Relaxed structures: PtCu3

In PtCu3, every Pt atom was replaced by Ni, Pd or Au. Each began in the structure of PtCu3, and the atoms and the lattice relaxed within its symmetry.

PtCu3 (Pm-3m), relaxed in vdW-DF-cx (SIESTA):
{"group": "Pm-3m", "cell": {"a": 3.684}, "sites": [["Cu", "3c", 0, 0.5, 0.5], ["Pt", "1a", 0, 0, 0]]}

NiCu3 (Pm-3m), relaxed in PBEsol (Quantum ESPRESSO):
{"group": "Pm-3m", "cell": {"a": 3.53}, "sites": [["Cu", "3c", 0, 0.5, 0.5], ["Ni", "1a", 0, 0, 0]]}

NiCu3 (Pm-3m), relaxed in vdW-DF-cx (SIESTA):
{"group": "Pm-3m", "cell": {"a": 3.538}, "sites": [["Cu", "3c", 0, 0.5, 0.5], ["Ni", "1a", 0, 0, 0]]}

PdCu3 (Pm-3m), relaxed in vdW-DF-cx (SIESTA):
{"group": "Pm-3m", "cell": {"a": 3.664}, "sites": [["Cu", "3c", 0, 0.5, 0.5], ["Pd", "1a", 0, 0, 0]]}

AuCu3 (Pm-3m), relaxed in PBEsol (Quantum ESPRESSO):
{"group": "Pm-3m", "cell": {"a": 3.708}, "sites": [["Au", "1a", 0, 0, 0], ["Cu", "3c", 0, 0.5, 0.5]]}

AuCu3 (Pm-3m), relaxed in vdW-DF-cx (SIESTA):
{"group": "Pm-3m", "cell": {"a": 3.737}, "sites": [["Au", "1a", 0, 0, 0], ["Cu", "3c", 0, 0.5, 0.5]]}

NiCu3 (Pm-3m), held on the lattice of PtCu3, spin-polarized, relaxed in PBEsol (Quantum ESPRESSO):
{"group": "Pm-3m", "cell": {"a": 3.661}, "sites": [["Cu", "3c", 0, 0.5, 0.5], ["Ni", "1a", 0, 0, 0]]}

NiCu3 (Pm-3m), held on the lattice of PtCu3, spin-polarized, relaxed in PBE (ABINIT):
{"group": "Pm-3m", "cell": {"a": 3.729}, "sites": [["Cu", "3c", 0, 0.5, 0.5], ["Ni", "1a", 0, 0, 0]]}

NiCu3 (Pm-3m), held on the lattice of PtCu3, spin-polarized, relaxed in vdW-DF-cx (SIESTA):
{"group": "Pm-3m", "cell": {"a": 3.684}, "sites": [["Cu", "3c", 0, 0.5, 0.5], ["Ni", "1a", 0, 0, 0]]}
